Relaxed structures: GeSc2SeTe3

Biaxial strain was applied to GeSc2SeTe3 in the (001) plane. Positive strain is tensile. Indices refer to the conventional cell of the ordered crystal (Imm2). The atoms and the rest of the lattice relaxed, so that the only stress is the imposed one.

GeSc2SeTe3 (Imm2), -1.2% biaxial strain in the (001) plane, relaxed in PBE (VASP):
{"group": "Imm2", "cell": {"a": 5.742, "b": 5.82, "c": 11.583}, "sites": [["Ge", "2a", 0, 0, 0.0333], ["Sc", "2a", 0, 0, 0.4918], ["Sc", "2b", 0, 0.5, 0.744], ["Se", "2a", 0, 0, 0.2547], ["Te", "2a", 0, 0, 0.74], ["Te", "2b", 0, 0.5, 0.4908], ["Te", "2b", 0, 0.5, 0.9954]]}

GeSc2SeTe3 (Imm2), -2.4% biaxial strain in the (001) plane, relaxed in PBE (VASP):
{"group": "Imm2", "cell": {"a": 5.672, "b": 5.749, "c": 11.684}, "sites": [["Ge", "2a", 0, 0, 0.0369], ["Sc", "2a", 0, 0, 0.4929], ["Sc", "2b", 0, 0.5, 0.743], ["Se", "2a", 0, 0, 0.2551], ["Te", "2a", 0, 0, 0.7388], ["Te", "2b", 0, 0.5, 0.4904], ["Te", "2b", 0, 0.5, 0.993]]}

GeSc2SeTe3 (Imm2), -3.6% biaxial strain in the (001) plane, relaxed in PBE (VASP):
{"group": "Imm2", "cell": {"a": 5.603, "b": 5.678, "c": 11.823}, "sites": [["Ge", "2a", 0, 0, 0.0415], ["Sc", "2a", 0, 0, 0.4948], ["Sc", "2b", 0, 0.5, 0.7416], ["Se", "2a", 0, 0, 0.2557], ["Te", "2a", 0, 0, 0.7369], ["Te", "2b", 0, 0.5, 0.49], ["Te", "2b", 0, 0.5, 0.9895]]}

GeSc2SeTe3 (Imm2), -3.6% biaxial strain in the (001) plane, other dimensions held, relaxed in PBE (VASP):
{"group": "Imm2", "cell": {"a": 5.603, "b": 5.678, "c": 11.499}, "sites": [["Ge", "2a", 0, 0, 0.0331], ["Sc", "2a", 0, 0, 0.493], ["Sc", "2b", 0, 0.5, 0.7431], ["Se", "2a", 0, 0, 0.2548], ["Te", "2a", 0, 0, 0.7426], ["Te", "2b", 0, 0.5, 0.4869], ["Te", "2b", 0, 0.5, 0.9965]]}
